Relaxed structures: SiGe2N4

Biaxial strain was applied to SiGe2N4 in the (001) plane. Positive strain is tensile. The atoms and the rest of the lattice relaxed, so that the only stress is the imposed one.

SiGe2N4 (I-42d), relaxed in PBEsol (VASP):
{"group": "I-42d", "cell": {"a": 6.731, "c": 6.613}, "sites": [["Ge", "8d", 0.1339, 0.25, 0.625], ["N", "16e", 0.0239, 0.712, 0.3995], ["Si", "4a", 0, 0, 0]]}

SiGe2N4 (I-42d), relaxed in WC (SIESTA):
{"group": "I-42d", "cell": {"a": 6.775, "c": 6.643}, "sites": [["Ge", "8d", 0.135, 0.25, 0.625], ["N", "16e", 0.0209, 0.7135, 0.3967], ["Si", "4a", 0, 0, 0]]}

SiGe2N4 (I-42d), -0.5% biaxial strain in the (001) plane, relaxed in PBEsol (VASP):
{"group": "I-42d", "cell": {"a": 6.697, "c": 6.65}, "sites": [["Ge", "8d", 0.1332, 0.25, 0.625], ["N", "16e", 0.0231, 0.7124, 0.3994], ["Si", "4a", 0, 0, 0]]}

SiGe2N4 (I-42d), -0.5% biaxial strain in the (001) plane, relaxed in WC (SIESTA):
{"group": "I-42d", "cell": {"a": 6.74, "c": 6.68}, "sites": [["Ge", "8d", 0.1343, 0.25, 0.625], ["N", "16e", 0.0199, 0.7142, 0.3964], ["Si", "4a", 0, 0, 0]]}

SiGe2N4 (I-42d), -1% biaxial strain in the (001) plane, relaxed in PBEsol (VASP):
{"group": "I-42d", "cell": {"a": 6.664, "c": 6.687}, "sites": [["Ge", "8d", 0.1324, 0.25, 0.625], ["N", "16e", 0.0222, 0.7129, 0.3992], ["Si", "4a", 0, 0, 0]]}

SiGe2N4 (I-42d), -1% biaxial strain in the (001) plane, relaxed in WC (SIESTA):
{"group": "I-42d", "cell": {"a": 6.706, "c": 6.718}, "sites": [["Ge", "8d", 0.1334, 0.25, 0.625], ["N", "16e", 0.0189, 0.7148, 0.3961], ["Si", "4a", 0, 0, 0]]}

SiGe2N4 (I-42d), -1.5% biaxial strain in the (001) plane, relaxed in PBEsol (VASP):
{"group": "I-42d", "cell": {"a": 6.63, "c": 6.725}, "sites": [["Ge", "8d", 0.1316, 0.25, 0.625], ["N", "16e", 0.0213, 0.7134, 0.3991], ["Si", "4a", 0, 0, 0]]}

SiGe2N4 (I-42d), -1.5% biaxial strain in the (001) plane, relaxed in WC (SIESTA):
{"group": "I-42d", "cell": {"a": 6.672, "c": 6.757}, "sites": [["Ge", "8d", 0.1325, 0.25, 0.625], ["N", "16e", 0.0179, 0.7155, 0.3958], ["Si", "4a", 0, 0, 0]]}

SiGe2N4 (I-42d), -1.5% biaxial strain in the (001) plane, other dimensions held, relaxed in PBEsol (VASP):
{"group": "I-42d", "cell": {"a": 6.63, "c": 6.612}, "sites": [["Ge", "8d", 0.1333, 0.25, 0.625], ["N", "16e", 0.0206, 0.7145, 0.3976], ["Si", "4a", 0, 0, 0]]}

SiGe2N4 (I-42d), -1.5% biaxial strain in the (001) plane, other dimensions held, relaxed in WC (SIESTA):
{"group": "I-42d", "cell": {"a": 6.672, "c": 6.643}, "sites": [["Ge", "8d", 0.1344, 0.25, 0.625], ["N", "16e", 0.0167, 0.717, 0.3939], ["Si", "4a", 0, 0, 0]]}
